Relaxed structures from a DFT study of As on Ga's site in GaSb (F-43m)

They can include metastable forms and reference structures, such as a clean host or a free molecule. Learned potentials proposed many of the starting structures, and made any amorphous part.

A periodic cell (AsGa26Sb27), relaxed in HSE06:
54
Lattice="9.157 0 -9.157 0 9.157 -9.157 9.157 9.157 0" pbc="T T T"
Ga 15.248 15.263 -18.259
Sb 10.632 10.661 -16.845
Sb 13.697 13.691 -16.798
Sb 16.637 16.776 -16.6
Ga 15.246 12.205 -15.253
Ga 18.279 15.252 -15.235
Sb 10.67 13.694 -13.769
Sb 10.667 7.624 -13.732
Sb 7.614 10.694 -13.707
Sb 13.72 10.654 -13.749
Sb 16.785 13.704 -13.71
Sb 13.736 16.732 -13.735
Ga 6.123 6.093 -12.191
Ga 12.227 6.13 -12.206
Ga 9.159 9.165 -12.204
Ga 15.283 9.164 -12.185
Ga 12.216 12.207 -12.224
Ga 9.214 15.27 -12.216
Sb 10.882 16.774 -10.824
Sb 10.69 4.605 -10.689
Sb 7.635 7.639 -10.68
Sb 13.752 7.637 -10.658
Sb 4.614 10.696 -10.702
Sb 10.686 10.696 -10.684
Sb 16.799 10.746 -10.662
Sb 13.763 13.702 -10.686
Sb 7.659 13.794 -10.654
Ga 9.158 6.114 -9.154
Ga 6.113 9.166 -9.154
Ga 12.205 9.164 -9.157
Ga 9.158 12.216 -9.156
Ga 12.243 15.247 -9.187
As 9.112 18.155 -9.202
Ga 6.097 3.058 -9.113
Sb 7.625 4.604 -7.622
Sb 4.586 7.625 -7.645
Sb 10.685 7.636 -7.627
Sb 7.631 10.696 -7.625
Sb 13.704 10.697 -7.612
Sb 10.664 13.781 -7.65
Ga 9.116 3.024 -6.126
Ga 3.032 3.104 -6.117
Ga 6.11 6.13 -6.085
Ga 12.193 6.08 -6.118
Ga 3.02 9.129 -6.138
Ga 9.158 9.164 -6.106
Ga 6.016 0.039 -6.017
Sb 4.582 4.594 -4.575
Sb 7.656 7.638 -4.559
Sb 10.697 10.694 -4.599
Ga 3.142 0.037 -3.137
Ga 0.035 3.057 -3.054
Ga 6.135 3.112 -3.028
Ga 3.033 3.025 -0.048

A periodic cell (AsGa26Sb27, charge +2), relaxed in DD-RSH-CAM:
54
Lattice="9.157 0 -9.157 0 9.157 -9.157 9.157 9.157 0" pbc="T T T"
Sb 13.752 13.756 -16.768
Sb 16.779 16.768 -16.78
Sb 10.728 10.723 -16.731
Sb 10.683 7.63 -13.703
Sb 7.636 10.676 -13.715
Sb 13.739 10.714 -13.732
Sb 10.703 13.755 -13.721
Sb 16.772 13.754 -13.745
Sb 13.736 16.795 -13.735
Ga 6.107 6.121 -12.205
Ga 9.157 9.155 -12.189
Ga 12.199 12.205 -12.194
Sb 10.675 4.597 -10.673
Sb 7.628 7.636 -10.68
Sb 13.707 7.628 -10.687
Sb 4.59 10.678 -10.666
Sb 10.682 10.684 -10.681
Sb 16.746 10.714 -10.735
Sb 7.629 13.703 -10.686
Sb 13.723 13.755 -10.698
Sb 10.689 16.768 -10.694
As 9.162 0.038 -9.151
Ga 9.157 6.125 -9.156
Ga 6.121 9.156 -9.151
Ga 12.195 9.153 -9.16
Ga 9.158 12.193 -9.156
Ga 6.085 3.075 -9.117
Ga 3.065 6.089 -9.093
Sb 7.636 4.598 -7.641
Sb 4.603 7.633 -7.627
Sb 10.685 7.634 -7.632
Sb 7.634 10.684 -7.63
Sb 13.722 10.676 -7.646
Sb 10.684 13.706 -7.628
Ga 6.096 0.046 -6.095
Ga 3.063 3.037 -6.101
Ga 9.102 3.082 -6.072
Ga 0.063 6.088 -6.09
Ga 6.094 6.078 -6.101
Ga 12.209 6.122 -6.106
Ga 3.08 9.091 -6.07
Ga 9.158 9.153 -6.121
Ga 6.12 12.206 -6.115
Sb 4.576 4.562 -4.579
Sb 7.628 7.626 -4.612
Sb 10.677 10.675 -4.598
Ga 3.064 0.046 -3.06
Ga 6.091 3.038 -3.056
Ga 0.053 3.077 -3.079
Ga 3.058 6.077 -3.058
Ga 9.093 6.087 -3.065
Ga 6.08 9.084 -3.082
Ga 6.094 6.087 -0.065
Ga 3.075 3.08 -0.038

A periodic cell (AsGa26Sb27, charge +1, net moment 1 μB), relaxed in DD-RSH-CAM:
54
Lattice="9.157 0 -9.157 0 9.157 -9.157 9.157 9.157 0" pbc="T T T"
Sb 10.688 10.709 -16.78
Sb 13.728 13.731 -16.78
Sb 16.712 16.765 -16.699
Sb 10.678 7.629 -13.721
Sb 7.63 10.683 -13.717
Sb 13.733 10.686 -13.737
Sb 10.69 13.731 -13.742
Sb 16.779 13.735 -13.729
Sb 13.736 16.774 -13.734
Ga 6.114 6.111 -12.2
Ga 9.16 9.158 -12.197
Ga 6.109 12.217 -12.202
Ga 12.208 12.206 -12.207
Sb 10.773 16.764 -10.757
Sb 10.683 4.601 -10.682
Sb 7.632 7.638 -10.68
Sb 13.728 7.631 -10.677
Sb 4.594 10.684 -10.681
Sb 10.684 10.689 -10.682
Sb 16.77 10.733 -10.7
Sb 7.638 13.74 -10.676
Sb 13.741 13.735 -10.692
Ga 9.158 6.118 -9.155
Ga 6.114 9.158 -9.152
Ga 12.201 9.156 -9.159
Ga 9.157 12.204 -9.156
As 9.147 18.281 -9.166
Ga 6.09 3.069 -9.118
Ga 3.071 6.09 -9.137
Sb 7.63 4.601 -7.631
Sb 4.59 7.629 -7.634
Sb 10.684 7.636 -7.63
Sb 7.631 10.689 -7.629
Sb 13.72 10.683 -7.633
Sb 10.677 13.737 -7.636
Ga 6.068 0.035 -6.066
Ga 9.114 3.062 -6.094
Ga 0.02 6.091 -6.086
Ga 6.098 6.099 -6.094
Ga 12.204 6.108 -6.109
Ga 3.053 9.116 -6.101
Ga 9.155 9.156 -6.113
Ga 6.107 12.206 -6.105
Ga 12.206 12.214 -6.108
Sb 4.577 4.571 -4.578
Sb 7.636 7.63 -4.588
Sb 10.682 10.682 -4.594
Ga 3.09 0.035 -3.088
Ga 0.041 3.068 -3.066
Ga 3.063 6.099 -3.057
Ga 9.144 6.095 -3.063
Ga 6.104 9.122 -3.055
Ga 3.061 3.062 -0.038
Ga 6.093 6.094 -0.013

A periodic cell (AsGa26Sb27), relaxed in DD-RSH-CAM:
54
Lattice="9.157 0 -9.157 0 9.157 -9.157 9.157 9.157 0" pbc="T T T"
Ga 15.248 15.263 -18.259
Sb 10.632 10.661 -16.845
Sb 13.697 13.691 -16.798
Sb 16.637 16.776 -16.6
Ga 15.246 12.205 -15.253
Ga 18.279 15.252 -15.235
Sb 10.67 13.694 -13.769
Sb 10.667 7.624 -13.732
Sb 7.614 10.694 -13.707
Sb 13.72 10.654 -13.749
Sb 16.785 13.704 -13.71
Sb 13.736 16.732 -13.735
Ga 6.123 6.093 -12.191
Ga 12.227 6.13 -12.206
Ga 9.159 9.165 -12.204
Ga 15.283 9.164 -12.185
Ga 12.216 12.207 -12.224
Ga 9.214 15.27 -12.216
Sb 10.882 16.774 -10.824
Sb 10.69 4.605 -10.689
Sb 7.635 7.639 -10.68
Sb 13.752 7.637 -10.658
Sb 4.614 10.696 -10.702
Sb 10.686 10.696 -10.684
Sb 16.799 10.746 -10.662
Sb 13.763 13.702 -10.686
Sb 7.659 13.794 -10.654
Ga 9.158 6.114 -9.154
Ga 6.113 9.166 -9.154
Ga 12.205 9.164 -9.157
Ga 9.158 12.216 -9.156
Ga 12.243 15.247 -9.187
As 9.112 18.155 -9.202
Ga 6.097 3.058 -9.113
Sb 7.625 4.604 -7.622
Sb 4.586 7.625 -7.645
Sb 10.685 7.636 -7.627
Sb 7.631 10.696 -7.625
Sb 13.704 10.697 -7.612
Sb 10.664 13.781 -7.65
Ga 9.116 3.024 -6.126
Ga 3.032 3.104 -6.117
Ga 6.11 6.13 -6.085
Ga 12.193 6.08 -6.118
Ga 3.02 9.129 -6.138
Ga 9.158 9.164 -6.106
Ga 6.016 0.039 -6.017
Sb 4.582 4.594 -4.575
Sb 7.656 7.638 -4.559
Sb 10.697 10.694 -4.599
Ga 3.142 0.037 -3.137
Ga 0.035 3.057 -3.054
Ga 6.135 3.112 -3.028
Ga 3.033 3.025 -0.048
